Relaxed structures: Ga2AlP2Sb

In Ga2AlP2Sb, one P atom in 8 (next to 1 Al and 3 Ga) was replaced by S, Ge or Sn. All runs used one cell of 24 atoms, in which the atoms and the lattice relaxed.

S substituting for P (next to 1 Al and 3 Ga) in Ga2AlP2Sb (P3m1), 1 in 8, relaxed in PBE (VASP):
{"group": "P3m1", "cell": {"a": 8.216, "c": 9.939}, "sites": [["Al", "1a", 0, 0, 0.3579], ["Al", "3d", 0.5003, 0.0005, 0.353], ["Ga", "1b", "1/3", "2/3", 0.6682], ["Ga", "1c", "2/3", "1/3", 0.9763], ["Ga", "3d", 0.1668, 0.3336, 0.9785], ["Ga", "3d", 0.3523, 0.1761, 0.6693], ["P", "1b", "1/3", "2/3", 0.909], ["P", "3d", 0.0018, 0.5009, 0.5919], ["P", "3d", 0.3322, 0.1661, 0.9077], ["S", "1a", 0, 0, 0.5937], ["Sb", "1c", "2/3", "1/3", 0.246], ["Sb", "3d", 0.166, 0.332, 0.2493]]}

Ge substituting for P (next to 1 Al and 3 Ga) in Ga2AlP2Sb (P3m1), 1 in 8, relaxed in PBE (VASP):
{"group": "P3m1", "cell": {"a": 8.09, "c": 10.146}, "sites": [["Al", "1a", 0, 0, 0.353], ["Al", "3d", 0.0009, 0.5005, 0.3643], ["Ga", "1b", "1/3", "2/3", 0.6659], ["Ga", "1c", "2/3", "1/3", 0.9829], ["Ga", "3d", 0.1671, 0.3343, 0.9751], ["Ga", "3d", 0.3316, 0.1658, 0.6684], ["Ge", "1a", 0, 0, 0.5922], ["P", "1b", "1/3", "2/3", 0.9017], ["P", "3d", 0.3368, 0.1684, 0.9066], ["P", "3d", 0.5008, 0.0016, 0.5968], ["Sb", "1c", "2/3", "1/3", 0.2487], ["Sb", "3d", 0.1688, 0.3376, 0.2407]]}

Sn substituting for P (next to 1 Al and 3 Ga) in Ga2AlP2Sb (P3m1), 1 in 8, relaxed in PBE (VASP):
{"group": "P3m1", "cell": {"a": 8.165, "c": 10.185}, "sites": [["Al", "1a", 0, 0, 0.3321], ["Al", "3d", 0.5001, 0.0002, 0.3636], ["Ga", "1b", "1/3", "2/3", 0.6663], ["Ga", "1c", "2/3", "1/3", 0.9888], ["Ga", "3d", 0.1684, 0.3368, 0.975], ["Ga", "3d", 0.3446, 0.1723, 0.6735], ["P", "1b", "1/3", "2/3", 0.8997], ["P", "3d", 0.339, 0.1695, 0.91], ["P", "3d", 0.5005, 0.001, 0.5966], ["Sb", "1c", "2/3", "1/3", 0.2528], ["Sb", "3d", 0.1721, 0.3442, 0.2394], ["Sn", "1a", 0, 0, 0.5859]]}
